Relaxed structures: YF3

Films of YF3 with (010) faces were cut to different thicknesses. Each has the bulk's composition, and bare surfaces. The in-plane lattice was held at the bulk's, and all atoms relaxed.

YF3 (Pnma), relaxed in PBE (GPAW):
{"group": "Pnma", "cell": {"a": 6.168, "b": 6.906, "c": 4.813}, "sites": [["F", "4c", 0.0374, 0.25, 0.8646], ["F", "8d", 0.16, 0.0642, 0.3459], ["Y", "4c", 0.1359, 0.75, 0.5371]]}

The (010) surface of YF3 (Pnma), 3.5 Å film, relaxed in PBE (GPAW):
8
Lattice="4.8147 0 0 0 6.1671 0 0 0 15.5658" pbc="T T F"
F 3.807 2.216 6.471
F 3.415 5.299 6.471
Y 2.765 0.783 7.783
F 1.478 2.67 7.783
Y 4.457 3.867 7.783
F 0.929 5.753 7.783
F 3.807 2.216 9.095
F 3.415 5.299 9.095

The (010) surface of YF3 (Pnma), 6.9 Å film, relaxed in PBE (GPAW):
16
Lattice="4.8147 0 0 0 6.1671 0 0 0 19.0189" pbc="T T F"
F 3.902 2.172 6.553
F 3.32 5.256 6.553
F 1.579 2.736 7.549
F 0.829 5.819 7.549
Y 2.667 0.809 7.773
Y 4.555 3.893 7.773
F 3.957 2.144 9.154
F 3.265 5.228 9.154
F 1.549 0.939 9.865
F 0.858 4.023 9.865
Y 0.26 2.274 11.246
Y 2.148 5.358 11.246
F 3.986 0.348 11.47
F 3.236 3.431 11.47
F 1.494 0.912 12.466
F 0.913 3.995 12.466

The (010) surface of YF3 (Pnma), 10.4 Å film, relaxed in PBE (GPAW):
24
Lattice="4.8147 0 0 0 6.1671 0 0 0 22.472" pbc="T T F"
F 3.893 2.203 6.529
F 3.329 5.287 6.529
F 1.594 2.769 7.576
F 0.813 5.852 7.576
Y 2.67 0.826 7.765
Y 4.552 3.909 7.765
F 4.03 2.099 9.099
F 3.192 5.182 9.099
F 1.637 0.967 9.928
F 0.77 4.051 9.928
F 4.152 0.242 11.236
Y 0.187 2.249 11.236
F 3.07 3.326 11.236
Y 2.22 5.333 11.236
F 1.637 0.967 12.544
F 0.77 4.051 12.544
F 4.03 2.099 13.373
F 3.192 5.182 13.373
Y 2.67 0.826 14.707
Y 4.552 3.909 14.707
F 1.594 2.769 14.896
F 0.813 5.852 14.896
F 3.893 2.203 15.943
F 3.329 5.287 15.943
